Sr4MgZnB4O12 (C2/m)

Sr4MgZnB4O12 was derived from Sr2MgB2O6 (C2/m) by replacing 50% of the Mg by Zn in an ordered pattern.

Method
We optimised the atoms and lattice with plane-wave PBE in VASP, keeping the symmetry. We then ran the hybrid HSE06@PBE (GPAW) and mBJ (VASP) on the result. For comparison we relaxed it with the machine-learned potential MACE-MPA-0+D3(BJ).

Computing times, on virtual CPUs of a shared server
Method | k-points | One run
PBE (VASP) | 4×4×2 | not given
mBJ (VASP) | 4×4×2 | not given
HSE06@PBE (GPAW) | 2×2×1 | 2.5 min on 4 CPUs
MACE-MPA-0+D3(BJ) | n/a | 1 s on 1 CPU
One run is the wall time to compute the 22-atom cell from scratch, at fixed geometry with those k-points, plus any analysis of its bands, orbitals and charges, which differs between methods.

Structure
Monoclinic, C2/m (No. 12), with a = 11.390 Å, b = 5.179 Å, c = 9.185 Å, β = 106.9°
B 4i (0.3809, 0, 0.324), 4i (0.1166, 0, 0.178)
O 4i (0.4160, 0, 0.193), 4i (0.0766, 0, 0.306), 8j (0.1362, 0.231, 0.109), 8j (0.3651, 0.232, 0.394)
Zn 2b (0, 1/2, 0)
Mg 2c (0, 0, 1/2)
Sr 4i (0.3445, 0, 0.636), 4i (0.8421, 0, 0.134)

Mg has 6 O at 2.09 to 2.20 Å; Zn has 6 O at 2.11 to 2.24 Å; B has 3 O at 1.38 to 1.40 Å.

Stability
At 0 K, PBE finds no imaginary vibration at the zone centre.

Properties
Band gap (eV): PBE gives 4.10, HSE06@PBE gives 5.97, mBJ gives 6.19
Formation energy (eV/atom): PBE gives −2.676, MACE-MPA-0+D3(BJ) gives −2.895
Volume per atom (Å³): PBE gives 11.78, MACE-MPA-0+D3(BJ) gives 11.57
Bulk modulus (GPa): PBE gives 95, MACE-MPA-0+D3(BJ) gives 108
Harmonic-mean electron mass (m_e): PBE gives 0.495, mBJ gives 0.544
Shear modulus (GPa): PBE gives 47, MACE-MPA-0+D3(BJ) gives 52

In PBE the gap is nearly direct in this ordered cell; the valence edge is mainly O p.